Relaxed structures: PtSi

Films of PtSi with (001) faces were cut to different thicknesses. Each has the bulk's composition, and bare surfaces. The in-plane lattice was held at the bulk's, and all atoms relaxed.

The (001) surface of PtSi (Pnma), 5.9 Å film, relaxed in PBEsol (VASP):
8
Lattice="5.5847 0 0 0 3.6076 0 0 0 17.9144" pbc="T T F"
Si 3.948 2.706 6.536
Pt 5.511 0.902 7.442
Pt 2.814 0.902 7.704
Si 1.22 2.706 8.303
Si 4.365 0.902 9.612
Pt 2.771 2.706 10.21
Pt 0.074 2.706 10.472
Si 1.637 0.902 11.379

The (001) surface of PtSi (Pnma), 8.9 Å film, relaxed in PBEsol (VASP):
12
Lattice="5.5847 0 0 0 3.6076 0 0 0 20.8706" pbc="T T F"
Si 4.532 2.706 6.493
Pt 2.844 0.902 7.336
Pt 5.569 0.902 7.738
Si 1.688 2.706 8.347
Si 3.879 0.902 9.487
Pt 0.032 2.706 10.108
Pt 2.824 2.706 10.762
Si 1.086 0.902 11.383
Si 4.481 2.706 12.523
Pt 2.776 0.902 13.132
Pt 0.052 0.902 13.535
Si 1.739 2.706 14.377

The (001) surface of PtSi (Pnma), 11.8 Å film, relaxed in PBEsol (VASP):
16
Lattice="5.5847 0 0 0 3.6076 0 0 0 23.8268" pbc="T T F"
Si 4.514 2.706 6.511
Pt 2.818 0.902 7.317
Pt 5.546 0.902 7.765
Si 1.684 2.706 8.35
Si 3.828 0.902 9.478
Pt 0.007 2.706 10.105
Pt 2.804 2.706 10.769
Si 1.018 0.902 11.403
Si 4.567 2.706 12.423
Pt 2.781 0.902 13.058
Pt 5.578 0.902 13.721
Si 1.757 2.706 14.348
Si 3.901 0.902 15.477
Pt 0.039 2.706 16.062
Pt 2.766 2.706 16.509
Si 1.071 0.902 17.315
